Al4Ga2PNAs4 (C222)

This crystal was modelled from In2GaPAs2 (I-4m2; itself made from In2GaAs3 by substitution) by replacing 50% of the P by N in an ordered pattern, then replacing In by Al.

How was it computed?
PBE: plane-wave DFT (Quantum ESPRESSO), gave the structure
SevenNet-0: machine-learned potential, relaxed for itself

Computing times, on virtual CPUs of a shared server
Method | k-points | One run
PBE (Quantum ESPRESSO) | 5×5×5 | 2.4 min on 8 CPUs
SevenNet-0 | n/a | under 1 s on 1 CPU
One run is the wall time to compute the 12-atom cell from scratch, at fixed geometry with those k-points, plus any analysis of its bands, orbitals and charges, which differs between methods.

The formation energy's elemental references include orthorhombic P.

Where are the atoms?
{"space_group": "C222 (No. 21)", "abc_angstrom": [5.483, 16.213, 5.486], "angles": [90, 90, 90], "sites": [["N", "2c", 0, 0.5, 0.5], ["P", "2a", 0, 0, 0], ["Ga", "4k", 0.25, 0.75, 0.2321], ["As", "4h", 0, 0.1612, 0.5], ["As", "4g", 0, 0.3451, 0], ["Al", "8l", 0.2795, 0.0672, 0.2846]]}

Al has 2 As at 2.43 to 2.46, 1 N at 2.01 and 1 P at 2.44 Å; Ga has 4 As at 2.42 to 2.47 Å.

What is known of its stability?
At 0 K, SevenNet-0 finds no imaginary vibration in a supercell of 48 atoms.

What does the calculation predict?
Property | PBE | SevenNet-0
Band gap (eV) | 0.31 | n/a
Formation energy (eV/atom) | −0.470 | −0.473
Volume per atom (Å³) | 20.32 | 20.25
Bulk modulus (GPa) | n/a | 75
Harmonic-mean electron mass (m_e) | 0.067 | n/a
Harmonic-mean hole mass (m_e) | 0.15 | n/a

In PBE the gap is direct; the valence edge is mainly As p.